Crystal record: As4SeS5 (Cm)

As4SeS5 was built from As2Se3 (C2/m) by replacing 83.3% of the Se by S in an ordered pattern.

PBE+D3(BJ): plane-wave DFT (VASP), gave the structure
G0W0@PBE: many-body GW (VASP), at the PBE+D3(BJ) geometry
HSE06+D3(BJ): hybrid DFT (our DFT code), at the PBE+D3(BJ) geometry

Computing times, on virtual CPUs of a shared Intel Xeon (Granite Rapids) server
Method | k-points | One run
PBE+D3(BJ) (VASP) | 7×7×3 | not given
HSE06+D3(BJ) (our DFT code) | 4×4×2 | 4 min on 2 CPUs
G0W0@PBE (VASP) | 3×3×1 | not given
One run is the wall time to compute the 10-atom cell from scratch, at fixed geometry with those k-points, plus any analysis of its bands, orbitals and charges, which differs between methods.

The G0W0@PBE k-mesh misses a band edge, which was reached by a step of 0.60 eV along the PBE+D3(BJ) bands. The HSE06+D3(BJ) k-mesh misses a band edge, which was reached by a step of 0.20 eV along the PBE+D3(BJ) bands. The formation energy's elemental references include the S8 molecule.

The crystal is monoclinic (Cm). Its primitive cell in POSCAR format:
As4SeS5
1.0
0 -3.6054 0
-6.4773 1.8027 0.1204
0.7167 0 -8.9571
As S Se
4 5 1
Direct
0.6191 0.2381 0.4483
0.3821 0.7642 0.5512
0.2006 0.4012 0.14
0.8029 0.6058 0.8611
0.0394 0.0788 0.2969
0.9636 0.9273 0.7011
0.7743 0.5485 0.3459
0.2289 0.4578 0.6614
0.3692 0.7385 0.0334
0.62 0.2399 0.9608

Property | Method and value
Band gap (eV) | PBE+D3(BJ) gives 0.79, G0W0@PBE gives 1.21, HSE06+D3(BJ) gives 1.29
Formation energy (eV/atom) | PBE+D3(BJ) gives −0.189
Volume per atom (Å³) | PBE+D3(BJ) gives 20.89
Harmonic-mean electron mass (m_e) | PBE+D3(BJ) gives 0.293

In PBE+D3(BJ) the gap is indirect; the valence edge is mainly S p and Se p; the conduction edge is mainly As p and S p.

At 0 K, PBE+D3(BJ) finds no imaginary vibration at the zone centre.